Relaxed structures from a DFT study of interstitial Al in GaAs (F-43m)

They can include metastable forms and reference structures, such as a clean host or a free molecule. Learned potentials proposed many of the starting structures, and made any amorphous part.

A periodic cell (AlAs27Ga27, charge +3), relaxed in r2SCAN:
55
Lattice="-8.502 0 8.502 0 8.502 8.502 -8.502 8.502 0" pbc="T T T"
Ga -0.085 0.084 0.086
Ga -2.754 2.749 0.088
Ga -5.663 5.674 0.141
Ga -2.757 0.084 2.756
Ga -0.089 2.749 2.753
Ga -5.669 2.852 2.854
Ga -8.487 5.669 2.854
Ga -2.857 5.659 2.859
Ga -5.676 8.477 2.86
As -4.255 4.248 4.261
As -7.078 7.069 4.262
As -9.919 9.912 4.294
Ga -5.672 0.138 5.672
Ga -8.488 2.85 5.671
Ga -2.85 2.85 5.673
Ga -11.201 5.668 5.676
Ga -5.668 5.657 5.672
Ga -0.139 5.676 5.665
Ga -8.48 8.477 5.665
Ga -2.858 8.479 5.676
Ga -5.668 11.196 5.668
As -7.081 4.247 7.083
As -9.898 7.109 7.116
As -4.257 7.07 7.081
As -12.728 9.935 7.116
As -7.105 9.897 7.107
As -9.934 12.735 7.107
Ga -5.671 2.85 8.489
Ga -8.482 5.659 8.481
Ga -2.851 5.669 8.489
Ga -11.323 8.515 8.516
Ga -5.663 8.477 8.479
Ga -8.503 11.337 8.505
As -9.92 4.292 9.922
As -12.724 7.112 9.945
As -7.115 7.112 9.898
As -15.55 9.914 9.926
As -9.92 9.938 9.918
As -4.293 9.914 9.921
As -12.736 12.734 9.904
As -7.103 12.734 9.939
As -9.921 15.553 9.925
Ga -5.676 5.672 11.201
Ga -8.518 8.518 11.321
Ga -11.336 11.336 11.334
As -9.942 7.114 12.725
As -12.732 9.897 12.734
As -7.114 9.936 12.728
As -15.594 12.737 12.749
As -9.903 12.732 12.737
As -12.745 15.584 12.752
Al -14.179 14.187 14.176
As -9.923 9.915 15.551
As -12.744 12.736 15.597
As -15.598 15.591 15.603

A periodic cell (AlAs27Ga27, charge +1), relaxed in r2SCAN:
55
Lattice="-8.502 0 8.502 0 8.502 8.502 -8.502 8.502 0" pbc="T T T"
Ga -0.079 0.049 0.094
Ga -2.793 2.77 0.068
Ga -5.674 5.673 0.104
Ga -2.763 0.044 2.785
Ga -0.061 2.762 2.802
Ga -5.676 2.845 2.854
Ga -8.507 5.688 2.855
Ga -2.856 5.671 2.856
Ga -5.688 8.511 2.854
As -4.267 4.26 4.268
As -7.091 7.096 4.269
As -9.936 9.926 4.279
Ga -5.682 0.065 5.676
Ga -8.509 2.846 5.687
Ga -2.853 2.848 5.677
Ga -11.257 5.676 5.687
Ga -5.679 5.676 5.679
Ga -0.1 5.679 5.675
Ga -8.504 8.513 5.671
Ga -2.852 8.513 5.691
Ga -5.68 11.254 5.683
As -7.095 4.265 7.093
As -9.913 7.123 7.11
As -4.268 7.097 7.093
As -12.756 9.94 7.108
As -7.114 9.918 7.116
As -9.953 12.754 7.115
Ga -5.688 2.847 8.504
Ga -8.507 5.676 8.505
Ga -2.855 5.69 8.509
Ga -11.346 8.521 8.519
Ga -5.669 8.514 8.508
Ga -8.519 11.353 8.519
As -9.927 4.287 9.936
As -7.113 7.122 9.914
As -15.585 9.927 9.93
As -9.936 9.941 9.931
As -4.274 9.922 9.944
As -12.755 12.756 9.91
As -9.929 15.588 9.934
As -12.751 7.117 9.951
As -7.113 12.752 9.955
Ga -5.692 5.678 11.263
Ga -8.525 8.524 11.341
Ga -11.349 11.357 11.345
As -12.748 9.918 12.75
As -15.642 12.721 12.727
As -12.728 15.622 12.727
As -9.95 7.119 12.751
As -7.111 9.94 12.755
As -9.909 12.753 12.75
Al -14.188 14.199 14.181
As -9.923 9.924 15.591
As -12.719 12.72 15.645
As -15.636 15.624 15.641

A periodic cell (AlAs27Ga27, charge -1), relaxed in r2SCAN:
55
Lattice="-8.502 0 8.502 0 8.502 8.502 -8.502 8.502 0" pbc="T T T"
Ga -5.681 5.657 0.064
Ga -5.659 2.822 2.84
Ga -0.02 2.834 2.845
Ga -8.425 5.654 2.822
As -4.259 4.274 4.244
As -7.081 7.119 4.249
As -9.945 9.924 4.24
Ga -8.534 8.503 5.642
Ga -8.49 2.84 5.652
Ga -2.847 2.842 5.659
Ga -11.298 5.682 5.701
Ga -5.671 5.697 5.671
Ga -8.53 14.166 5.714
Ga -5.779 11.228 5.79
As -7.09 4.268 7.079
As -9.925 7.102 7.079
As -4.245 7.102 7.092
As -12.767 9.924 7.063
As -9.936 12.743 7.078
As -7.167 9.838 7.163
Ga -5.662 2.836 8.485
Ga -8.51 5.67 8.497
Ga -16.994 8.51 8.511
Ga -11.36 8.507 8.473
Ga -5.647 8.483 8.535
Ga -8.507 11.349 8.503
Ga -2.846 11.336 8.512
Ga -11.293 14.172 8.483
As -9.847 9.844 9.849
As -9.927 4.266 9.915
As -12.756 7.117 9.92
As -7.087 7.079 9.927
As -15.593 9.948 9.916
As -4.236 9.908 9.93
As -7.074 12.735 9.924
As -12.716 12.751 9.853
As -9.884 15.582 9.917
Ga -11.225 11.241 11.231
Ga -11.335 5.696 11.333
Ga -5.704 5.664 11.302
Ga -14.174 8.523 11.332
Ga -11.306 16.982 11.326
Ga -8.476 8.486 11.365
As -9.862 12.769 12.698
As -12.765 15.639 12.742
As -9.917 7.099 12.763
As -12.756 9.936 12.753
As -7.073 9.912 12.766
As -15.658 12.745 12.799
Al -12.76 12.723 12.764
Ga -11.324 8.516 14.185
Ga -14.183 16.984 14.197
As -9.908 9.941 15.594
As -12.804 12.765 15.641
As -15.594 15.583 15.616

A periodic cell (AlAs27Ga27, atomic moments summing to 0.6 μB), relaxed in r2SCAN:
55
Lattice="-8.502 0 8.502 0 8.502 8.502 -8.502 8.502 0" pbc="T T T"
Ga -2.837 2.83 0.012
Ga -5.685 5.667 0.041
Ga -5.662 2.832 2.84
Ga -0.018 2.832 2.836
Ga -8.456 5.664 2.818
Ga -11.313 8.492 2.822
As -4.256 4.271 4.248
As -7.086 7.105 4.249
As -9.938 9.925 4.245
Ga -8.527 8.504 5.641
Ga -8.492 2.834 5.663
Ga -2.846 2.843 5.659
Ga -11.28 5.707 5.725
Ga -5.671 5.691 5.668
Ga -14.184 8.494 5.69
Ga -8.527 14.17 5.7
Ga -5.78 11.223 5.788
As -7.089 4.269 7.082
As -9.906 7.116 7.098
As -4.25 7.098 7.092
As -12.761 9.924 7.069
As -9.931 12.747 7.079
As -7.168 9.843 7.164
Ga -5.671 2.833 8.485
Ga -8.505 5.666 8.501
Ga -16.998 8.508 8.508
Ga -11.362 8.507 8.48
Ga -5.647 8.491 8.528
Ga -8.506 11.36 8.505
Ga -11.306 14.174 8.481
As -9.844 9.846 9.847
As -9.923 4.268 9.918
As -12.754 7.106 9.919
As -7.093 7.092 9.918
As -15.592 9.939 9.916
As -4.245 9.913 9.931
As -12.724 12.746 9.871
As -7.075 12.746 9.926
As -9.898 15.583 9.915
Ga -11.226 11.231 11.226
Ga -11.337 5.691 11.335
Ga -5.712 5.688 11.291
Ga -14.181 8.512 11.326
Ga -8.48 8.491 11.363
As -9.883 12.758 12.72
As -9.915 7.096 12.759
As -12.753 9.922 12.755
As -7.073 9.916 12.761
As -15.635 12.743 12.788
Al -12.751 12.7 12.768
As -12.754 15.624 12.753
Ga -11.321 8.508 14.187
As -9.909 9.933 15.596
As -12.784 12.755 15.626
As -15.595 15.584 15.606

A periodic cell (AlAs27Ga27, charge +2, atomic moments summing to 0.6 μB), relaxed in r2SCAN:
55
Lattice="-8.502 0 8.502 0 8.502 8.502 -8.502 8.502 0" pbc="T T T"
Ga -0.077 0.058 0.085
Ga -2.762 2.748 0.078
Ga -5.663 5.671 0.114
Ga -2.755 0.057 2.764
Ga -0.074 2.745 2.766
Ga -5.666 2.844 2.848
Ga -8.492 5.672 2.85
Ga -2.854 5.66 2.854
Ga -5.678 8.486 2.856
As -4.256 4.248 4.261
As -7.078 7.073 4.263
As -9.92 9.912 4.284
Ga -5.672 0.1 5.669
Ga -8.495 2.844 5.674
Ga -2.845 2.843 5.669
Ga -11.227 5.67 5.676
Ga -5.669 5.658 5.672
Ga -0.112 5.674 5.662
Ga -8.485 8.487 5.663
Ga -2.853 8.488 5.678
Ga -5.67 11.225 5.669
As -7.081 4.249 7.083
As -9.899 7.112 7.11
As -4.258 7.074 7.081
As -12.734 9.935 7.109
As -7.104 9.903 7.106
As -9.938 12.74 7.105
Ga -5.673 2.844 8.494
Ga -8.488 5.66 8.486
Ga -2.846 5.673 8.493
Ga -11.328 8.514 8.513
Ga -5.661 8.488 8.486
Ga -8.504 11.342 8.505
As -9.919 4.289 9.924
As -12.73 7.113 9.944
As -7.111 7.114 9.898
As -15.558 9.912 9.923
As -9.922 9.939 9.918
As -4.282 9.911 9.926
As -12.739 12.74 9.903
As -7.102 12.739 9.942
As -9.919 15.562 9.925
Ga -5.679 5.673 11.228
Ga -8.516 8.517 11.324
Ga -11.337 11.341 11.335
As -9.942 7.115 12.73
As -12.735 9.903 12.736
As -7.11 9.936 12.733
As -15.622 12.719 12.722
As -9.902 12.738 12.739
As -12.73 15.606 12.732
Al -14.176 14.176 14.172
As -9.918 9.912 15.562
As -12.717 12.717 15.626
As -15.613 15.607 15.617

A periodic cell (AlAs27Ga27, charge +1), relaxed in r2SCAN:
55
Lattice="-8.502 0 8.502 0 8.502 8.502 -8.502 8.502 0" pbc="T T T"
Ga -0.015 0.015 0.022
Ga -2.834 2.837 0.031
Ga -5.698 5.696 0.034
Ga -2.838 0.022 2.84
Ga -0.026 2.84 2.841
Ga -8.503 5.693 2.833
Ga -5.698 8.505 2.832
Ga -5.678 2.855 2.854
Ga -2.849 5.696 2.85
As -4.268 4.282 4.265
As -7.105 7.105 4.268
As -9.943 9.94 4.266
Ga -5.694 0.019 5.696
Ga -8.508 2.835 5.695
Ga -2.859 2.857 5.673
Ga -5.686 5.695 5.682
Ga -0.028 5.693 5.7
Ga -8.532 8.522 5.654
Ga -2.829 8.506 5.7
Ga -11.263 5.749 5.773
Ga -5.787 11.229 5.801
As -7.1 4.279 7.099
As -4.27 7.107 7.103
As -9.895 7.15 7.137
As -12.77 9.94 7.09
As -9.943 12.769 7.089
As -7.181 9.866 7.178
Ga -5.694 2.838 8.505
Ga -8.512 5.669 8.518
Ga -2.833 5.693 8.498
Ga -11.377 8.524 8.499
Ga -5.659 8.516 8.531
Ga -8.52 11.388 8.514
As -9.93 4.284 9.937
As -12.76 7.108 9.93
As -7.124 7.133 9.913
As -15.604 9.935 9.932
As -9.851 9.864 9.854
As -4.268 9.935 9.942
As -12.748 12.751 9.911
As -7.094 12.768 9.942
As -9.933 15.601 9.932
Ga -11.241 11.221 11.239
Ga -5.749 5.738 11.277
Ga -8.498 8.518 11.378
As -9.925 7.105 12.765
As -12.766 9.915 12.772
As -7.089 9.938 12.77
Al -12.756 12.699 12.777
As -15.619 12.752 12.788
As -9.917 12.754 12.757
As -12.759 15.616 12.775
As -9.927 9.932 15.612
As -12.775 12.757 15.628
As -15.606 15.604 15.611

A periodic cell (AlAs27Ga27, atomic moments summing to 0.6 μB), relaxed in r2SCAN:
55
Lattice="-8.502 0 8.502 0 8.502 8.502 -8.502 8.502 0" pbc="T T T"
Ga -2.808 0.038 2.837
Ga -5.647 2.859 2.813
Ga -8.463 5.707 2.829
As -4.156 4.217 4.2
As -7.018 7.131 4.197
As -9.903 9.967 4.255
Ga -5.515 5.634 5.571
Ga -8.511 8.579 5.634
Ga -5.628 0.064 5.688
Ga -8.474 2.895 5.674
Ga -11.312 5.708 5.692
Ga -11.283 11.368 5.711
As -7.04 4.279 7.109
Ga -7.11 7.036 7.086
As -9.952 7.135 7.147
As -4.142 7.13 7.058
As -12.714 9.974 7.114
As -7.037 10.002 7.102
As -9.864 12.789 7.102
Ga -8.458 0.062 8.519
Ga -11.328 2.859 8.496
Ga -14.138 5.715 8.515
Al -5.609 8.511 8.519
Ga -14.11 11.386 8.544
Ga -8.47 11.373 8.529
Ga -11.274 14.211 8.509
Ga -11.334 8.555 8.566
Ga -8.585 5.612 8.659
As -12.729 7.124 9.934
As -4.23 9.941 9.91
As -15.544 9.975 9.943
As -12.7 12.817 9.942
As -7.052 12.794 9.92
As -9.878 15.644 9.93
As -9.961 4.213 10.012
As -7.08 7.126 10.003
As -9.883 9.968 9.951
Ga -14.096 8.554 11.33
Ga -11.308 5.732 11.359
Ga -8.477 8.559 11.396
Ga -16.943 11.365 11.381
Ga -11.289 11.39 11.355
Ga -14.129 14.207 11.372
As -9.867 7.123 12.77
As -12.693 9.968 12.763
As -7.043 9.986 12.778
As -15.54 12.791 12.781
As -9.884 12.819 12.767
As -12.715 15.643 12.776
Ga -11.243 8.556 14.162
Ga -14.111 11.377 14.175
Ga -16.958 14.214 14.189
As -9.871 9.981 15.601
As -12.727 12.797 15.601
As -15.547 15.643 15.602

A periodic cell (AlAs27Ga27, charge +1), relaxed in r2SCAN:
55
Lattice="-8.502 0 8.502 0 8.502 8.502 -8.502 8.502 0" pbc="T T T"
Ga -2.813 0.032 2.832
Ga -5.654 2.861 2.823
Ga -8.475 5.703 2.84
As -4.157 4.223 4.196
As -7.031 7.128 4.232
As -9.932 10.006 4.221
Ga -5.513 5.611 5.585
Ga -8.541 8.654 5.601
Ga -8.478 2.866 5.669
Ga -11.304 5.702 5.673
Ga -14.13 8.549 5.686
Ga -11.292 11.382 5.712
As -7.042 4.249 7.111
Ga -7.093 7.042 7.078
As -9.913 7.126 7.12
As -4.155 7.116 7.082
As -12.71 9.962 7.103
As -7.039 10.005 7.109
As -9.87 12.795 7.1
Ga -11.325 2.859 8.492
Ga -14.135 5.718 8.513
Ga -16.963 8.551 8.518
Ga -11.309 8.567 8.547
Ga -14.103 11.365 8.546
Ga -8.474 11.396 8.532
Ga -11.275 14.199 8.525
Al -5.597 8.548 8.551
Ga -8.569 5.603 8.651
As -12.718 7.129 9.932
As -15.548 9.964 9.94
As -9.874 9.969 9.948
As -4.221 9.965 9.927
As -12.703 12.802 9.944
As -7.044 12.805 9.932
As -9.878 15.642 9.937
As -9.962 4.219 9.998
As -7.068 7.116 9.999
Ga -14.103 8.568 11.34
Ga -11.302 5.735 11.355
Ga -8.484 8.557 11.387
Ga -16.941 11.379 11.361
Ga -11.293 11.384 11.355
Ga -14.121 14.196 11.375
As -9.874 7.121 12.779
As -12.7 9.969 12.774
As -7.04 9.965 12.774
As -15.55 12.792 12.778
As -9.878 12.799 12.77
As -12.711 15.641 12.771
Ga -11.267 8.557 14.17
Ga -14.116 11.395 14.176
Ga -16.957 14.215 14.192
As -9.876 9.965 15.608
As -12.716 12.805 15.604
As -15.547 15.639 15.604

A periodic cell (AlAs64Ga64, charge +3), relaxed in r2SCAN:
129
Lattice="-11.336 0 11.336 0 11.336 11.336 -11.336 11.336 0" pbc="T T T"
Ga -2.836 2.837 0.019
Ga -0.108 0.111 0.108
Ga -5.564 5.567 0.104
Ga -8.5 8.505 0.147
Ga -2.834 0.018 2.835
Ga -5.65 2.836 2.832
Ga -0.018 2.836 2.836
Ga -2.834 5.65 2.834
Ga -8.494 5.672 2.862
Ga -11.333 8.511 2.862
Ga -5.666 8.498 2.862
Ga -8.507 11.338 2.863
As -4.255 4.255 4.256
As -7.084 7.089 4.263
As -9.915 9.919 4.264
As -12.748 12.748 4.256
Ga -5.562 0.109 5.561
Ga -0.104 5.566 5.563
Ga -2.832 2.835 5.651
Ga -8.496 2.864 5.667
Ga -11.329 5.679 5.675
Ga -5.669 5.671 5.67
Ga -14.142 8.511 5.67
Ga -8.5 8.503 5.68
Ga -2.861 8.499 5.666
Ga -11.334 11.334 5.671
Ga -5.676 11.332 5.676
Ga -8.509 14.144 5.67
As -7.087 4.264 7.087
As -9.916 7.09 7.088
As -4.262 7.09 7.085
As -12.74 9.918 7.089
As -7.087 9.919 7.087
As -9.917 12.742 7.087
As -15.572 12.769 7.108
As -12.766 15.576 7.108
Ga -8.502 0.151 8.502
Ga -11.337 2.865 8.508
Ga -5.668 2.864 8.497
Ga -14.142 5.671 8.51
Ga -8.502 5.681 8.502
Ga -2.861 5.672 8.494
Ga -16.858 8.505 8.504
Ga -11.325 8.503 8.504
Ga -5.679 8.503 8.5
Ga -0.146 8.506 8.5
Ga -14.142 11.338 8.497
Ga -8.502 11.326 8.502
Ga -2.862 11.339 8.507
Ga -11.334 14.144 8.495
Ga -5.669 14.144 8.509
Ga -8.501 16.861 8.502
As -9.917 4.264 9.916
As -12.742 7.089 9.919
As -7.088 7.09 9.916
As -15.557 9.949 9.947
As -9.916 9.919 9.916
As -4.263 9.919 9.915
As -7.086 12.742 9.917
As -18.393 12.785 9.947
As -12.749 12.754 9.923
As -15.588 15.593 9.924
As -9.945 15.56 9.946
As -12.781 18.397 9.945
Ga -8.508 2.865 11.337
Ga -11.334 5.671 11.334
Ga -5.676 5.679 11.328
Ga -14.142 8.498 11.338
Ga -8.503 8.503 11.325
Ga -2.862 8.512 11.334
Ga -11.328 11.332 11.328
Ga -5.67 11.334 11.334
Ga -8.494 14.145 11.335
Ga -14.168 14.174 11.329
Ga -16.986 11.356 11.353
Ga -11.35 16.992 11.351
As -12.748 4.256 12.749
As -9.919 7.09 12.741
As -12.75 9.929 12.75
As -7.089 9.919 12.74
As -4.256 12.748 12.749
As -9.924 12.754 12.749
As -15.589 18.42 12.749
As -15.573 7.108 12.767
As -18.392 9.95 12.783
As -21.232 12.77 12.768
As -15.575 12.769 12.763
As -18.415 15.593 12.751
As -12.763 15.581 12.763
As -7.108 15.576 12.766
As -9.945 18.397 12.782
As -12.767 21.233 12.767
Ga -8.51 5.671 14.142
Ga -11.338 8.498 14.142
Ga -5.67 8.511 14.141
Ga -8.497 11.339 14.141
Ga -14.17 11.334 14.169
Ga -17.01 14.174 14.171
Ga -11.329 14.174 14.168
Ga -14.17 17.015 14.169
As -12.767 7.108 15.572
As -15.589 9.929 15.589
As -9.947 9.949 15.556
As -18.415 12.754 15.59
As -12.764 12.769 15.574
As -7.107 12.77 15.572
As -21.231 15.575 15.574
As -15.576 15.581 15.575
As -9.924 15.593 15.588
As -18.394 18.396 15.558
As -12.75 18.42 15.589
As -15.574 21.232 15.573
Ga -8.504 8.505 16.857
Ga -11.354 11.356 16.985
Ga -14.171 14.174 17.009
Ga -16.988 16.991 16.988
As -12.782 9.95 18.392
As -15.59 12.754 18.415
As -9.947 12.785 18.393
As -18.393 15.56 18.393
As -12.751 15.593 18.415
As -21.267 18.411 18.408
As -15.558 18.396 18.394
As -18.407 21.271 18.407
Al -19.84 19.848 19.838
As -12.768 12.77 21.233
As -15.574 15.575 21.232
As -18.409 18.411 21.267
As -21.27 21.273 21.27

A periodic cell (AlAs64Ga64, charge +1), relaxed in r2SCAN:
129
Lattice="-11.336 0 11.336 0 11.336 11.336 -11.336 11.336 0" pbc="T T T"
Ga -11.336 14.164 2.836
As -4.183 4.16 4.17
As -7.083 7.082 4.21
As -10.001 9.979 4.171
As -12.756 12.741 4.24
Ga -5.538 5.565 5.561
Ga -8.599 8.624 5.569
Ga -11.36 11.351 5.679
Ga -14.146 14.138 5.679
Ga -8.503 14.17 5.668
Ga -11.331 16.998 5.666
Ga -7.137 7.016 7.046
As -7.084 4.208 7.088
As -9.962 7.083 7.087
As -4.197 7.072 7.081
As -12.759 9.915 7.085
As -7.095 9.973 7.076
As -15.587 12.743 7.083
As -9.928 12.757 7.08
As -12.742 15.573 7.079
Ga -11.355 8.52 8.527
Al -5.637 8.537 8.534
Ga -0.001 8.496 8.498
Ga -14.172 11.331 8.506
Ga -2.837 11.33 8.491
Ga -8.522 11.363 8.513
Ga -16.982 14.147 8.525
Ga -11.336 14.165 8.507
Ga -5.674 14.166 8.498
Ga -14.139 16.978 8.511
Ga -8.506 17 8.498
Ga -8.614 5.56 8.637
As -12.76 7.079 9.922
As -15.59 9.915 9.917
As -9.92 9.925 9.927
As -4.232 9.929 9.939
As -18.424 12.743 9.92
As -12.756 12.749 9.916
As -7.088 12.756 9.925
As -15.581 15.585 9.925
As -9.922 15.587 9.916
As -12.749 18.416 9.92
As -10.005 4.158 9.991
As -7.091 7.071 9.976
Ga -14.173 8.504 11.334
Ga -17.001 11.331 11.335
Ga -11.344 11.337 11.34
Ga -5.681 11.33 11.335
Ga -0.005 11.322 11.328
Ga -14.168 14.161 11.339
Ga -8.512 14.169 11.335
Ga -2.846 14.162 11.326
Ga -11.338 16.996 11.336
Ga -14.168 19.823 11.339
Ga -11.363 5.672 11.359
Ga -8.525 8.507 11.364
Ga -19.829 14.136 11.362
Ga -16.995 16.977 11.368
As -12.759 4.234 12.749
As -15.585 7.078 12.747
As -18.422 9.915 12.748
As -4.253 12.732 12.736
As -7.083 15.583 12.743
As -9.919 18.421 12.743
As -12.767 21.251 12.74
As -9.929 7.075 12.762
As -12.755 9.913 12.752
As -7.09 9.917 12.758
As -21.267 12.741 12.751
As -15.59 12.749 12.751
As -9.921 12.748 12.752
As -18.428 15.572 12.765
As -12.756 15.583 12.751
As -15.586 18.416 12.759
Ga -14.151 5.671 14.146
Ga -19.829 11.35 14.147
Ga -5.686 14.131 14.134
Ga -8.519 16.984 14.148
Ga -11.37 19.816 14.137
Ga -16.981 8.519 14.151
Ga -11.338 8.502 14.17
Ga -5.673 8.496 14.17
Ga -14.168 11.337 14.163
Ga -8.509 11.333 14.171
Ga -2.844 11.323 14.166
Ga -17 14.165 14.171
Ga -11.343 14.163 14.163
Ga -19.841 16.998 14.176
Ga -14.171 16.996 14.17
As -12.746 7.074 15.579
As -15.581 9.924 15.587
As -9.92 9.913 15.587
As -12.754 12.749 15.584
As -7.083 12.741 15.588
As -18.427 12.757 15.578
As -21.258 15.578 15.585
As -15.59 15.586 15.585
As -9.924 15.58 15.582
As -18.423 18.417 15.584
As -12.763 18.421 15.588
As -15.592 21.247 15.586
Ga -14.144 8.507 16.983
Ga -11.337 11.333 16.998
Ga -16.993 11.363 16.985
Ga -8.521 14.146 16.987
Ga -14.172 14.169 16.995
Ga -17.009 17 17.001
Ga -11.358 16.983 16.988
Ga -19.841 19.831 17.002
Ga -14.179 19.834 17.007
Ga -17.006 22.659 17.007
As -12.75 9.917 18.417
As -9.92 12.74 18.424
As -15.582 12.756 18.419
As -18.423 15.584 18.42
As -12.764 15.583 18.424
As -21.259 18.418 18.419
As -15.594 18.416 18.419
As -18.424 21.246 18.42
Ga -11.375 14.129 19.821
Ga -14.181 17.003 19.837
Ga -17.006 19.834 19.837
Ga -19.836 22.659 19.837
As -18.423 18.416 21.249
As -12.771 12.731 21.255
As -15.593 15.581 21.25
As -21.257 21.248 21.251
Ga -17.006 17.003 22.662
Ga -19.836 19.834 22.663

A periodic cell (AlAs64Ga64, charge +2, atomic moments summing to 0.6 μB), relaxed in r2SCAN:
129
Lattice="-11.336 0 11.336 0 11.336 11.336 -11.336 11.336 0" pbc="T T T"
Ga -2.833 2.836 0.012
Ga -0.082 0.084 0.082
Ga -5.587 5.589 0.082
Ga -8.499 8.504 0.126
Ga -2.834 0.015 2.834
Ga -5.657 2.836 2.835
Ga -0.013 2.836 2.833
Ga -2.834 5.658 2.834
Ga -8.494 5.666 2.854
Ga -11.338 8.511 2.856
Ga -5.662 8.497 2.854
Ga -8.508 11.342 2.856
As -4.254 4.256 4.253
As -7.085 7.089 4.258
As -9.917 9.92 4.26
As -12.75 12.753 4.254
Ga -5.587 0.084 5.586
Ga -0.082 5.588 5.586
Ga -2.836 2.836 5.656
Ga -8.495 2.857 5.665
Ga -11.329 5.674 5.674
Ga -5.669 5.671 5.668
Ga -14.148 8.51 5.666
Ga -8.501 8.504 5.676
Ga -2.854 8.498 5.662
Ga -11.335 11.338 5.669
Ga -5.673 11.332 5.673
Ga -8.508 14.151 5.663
As -7.086 4.262 7.085
As -9.917 7.09 7.087
As -4.258 7.089 7.084
As -12.744 9.92 7.087
As -7.088 9.92 7.087
As -9.918 12.749 7.086
As -15.573 12.768 7.099
As -12.766 15.574 7.097
Ga -8.502 0.126 8.501
Ga -11.34 2.857 8.509
Ga -5.666 2.857 8.494
Ga -14.15 5.666 8.51
Ga -8.502 5.678 8.502
Ga -2.854 5.667 8.493
Ga -16.878 8.503 8.504
Ga -11.329 8.504 8.503
Ga -5.676 8.504 8.5
Ga -0.127 8.504 8.499
Ga -14.149 11.342 8.496
Ga -8.502 11.332 8.502
Ga -2.856 11.343 8.508
Ga -11.34 14.151 8.496
Ga -5.663 14.151 8.508
Ga -8.502 16.879 8.502
As -9.918 4.263 9.917
As -12.746 7.089 9.918
As -7.087 7.089 9.916
As -15.558 9.944 9.943
As -9.917 9.92 9.916
As -4.261 9.92 9.916
As -7.086 12.748 9.917
As -18.399 12.783 9.942
As -12.751 12.753 9.923
As -15.588 15.591 9.921
As -9.942 15.561 9.942
As -12.782 18.401 9.941
Ga -8.51 2.857 11.339
Ga -11.336 5.671 11.335
Ga -5.675 5.674 11.329
Ga -14.15 8.497 11.341
Ga -8.504 8.504 11.328
Ga -2.856 8.512 11.338
Ga -11.331 11.332 11.331
Ga -5.669 11.338 11.335
Ga -16.992 11.351 11.348
Ga -14.17 14.173 11.331
Ga -8.496 14.151 11.34
Ga -11.348 16.996 11.347
As -12.751 4.257 12.75
As -9.919 7.089 12.745
As -7.088 9.92 12.743
As -4.254 12.753 12.749
As -15.59 18.42 12.749
As -15.573 7.099 12.766
As -18.397 9.944 12.782
As -12.752 9.926 12.751
As -21.241 12.768 12.767
As -15.579 12.764 12.76
As -9.924 12.753 12.75
As -18.419 15.591 12.751
As -12.761 15.582 12.76
As -7.097 15.574 12.766
As -9.941 18.4 12.781
As -12.767 21.243 12.767
Ga -8.511 5.667 14.149
Ga -11.342 8.497 14.15
Ga -5.666 8.511 14.148
Ga -8.496 11.342 14.148
Ga -14.171 11.335 14.169
Ga -17.009 14.173 14.17
Ga -11.331 14.174 14.169
Ga -14.17 17.013 14.169
As -12.767 7.1 15.572
As -15.588 9.926 15.587
As -9.943 9.945 15.557
As -18.416 12.753 15.588
As -12.762 12.765 15.577
As -7.1 12.768 15.573
As -21.242 15.574 15.574
As -15.579 15.582 15.578
As -9.922 15.591 15.588
As -18.399 18.4 15.558
As -12.75 18.419 15.59
As -15.573 21.242 15.573
Ga -8.505 8.504 16.877
Ga -11.349 11.351 16.991
Ga -14.171 14.173 17.008
Ga -16.992 16.995 16.991
As -12.782 9.945 18.397
As -15.589 12.753 18.415
As -9.943 12.783 18.398
As -18.397 15.561 18.397
As -12.752 15.59 18.417
As -21.283 18.394 18.392
As -15.559 18.4 18.399
As -18.394 21.283 18.394
Al -19.838 19.838 19.837
As -12.767 12.768 21.24
As -15.574 15.575 21.242
As -18.393 18.394 21.283
As -21.281 21.282 21.281

A periodic cell (AlAs27Ga27, charge +3), relaxed in HSE06:
55
Lattice="-8.502 0 8.502 0 8.502 8.502 -8.502 8.502 0" pbc="T T T"
Ga -0.093 0.093 0.094
Ga -2.745 2.743 0.097
Ga -5.665 5.671 0.14
Ga -2.749 0.092 2.748
Ga -0.096 2.743 2.744
Ga -5.669 2.854 2.858
Ga -8.484 5.668 2.857
Ga -2.862 5.66 2.864
Ga -5.672 8.473 2.863
As -4.259 4.251 4.265
As -7.078 7.069 4.263
As -9.916 9.913 4.303
Ga -5.67 0.137 5.671
Ga -8.484 2.852 5.671
Ga -2.853 2.852 5.671
Ga -11.201 5.668 5.675
Ga -5.669 5.66 5.671
Ga -0.139 5.672 5.666
Ga -8.478 8.473 5.668
Ga -2.86 8.474 5.672
Ga -5.669 11.198 5.669
As -7.077 4.251 7.079
As -9.901 7.109 7.118
As -4.258 7.07 7.08
As -12.727 9.936 7.116
As -7.107 9.899 7.109
As -9.936 12.732 7.108
Ga -5.671 2.852 8.486
Ga -8.477 5.66 8.478
Ga -2.853 5.668 8.486
Ga -11.325 8.515 8.516
Ga -5.667 8.472 8.478
Ga -8.503 11.336 8.505
As -9.92 4.306 9.922
As -12.723 7.111 9.941
As -7.117 7.111 9.902
As -15.539 9.914 9.928
As -9.921 9.938 9.919
As -4.304 9.914 9.919
As -12.735 12.732 9.904
As -7.104 12.732 9.94
As -9.921 15.546 9.925
Ga -5.674 5.67 11.202
Ga -8.517 8.518 11.322
Ga -11.336 11.336 11.335
As -9.938 7.113 12.723
As -12.732 9.899 12.733
As -7.114 9.935 12.728
As -15.599 12.732 12.745
As -9.903 12.731 12.736
As -12.739 15.59 12.745
Al -14.177 14.188 14.174
As -9.925 9.915 15.541
As -12.739 12.732 15.602
As -15.603 15.595 15.607
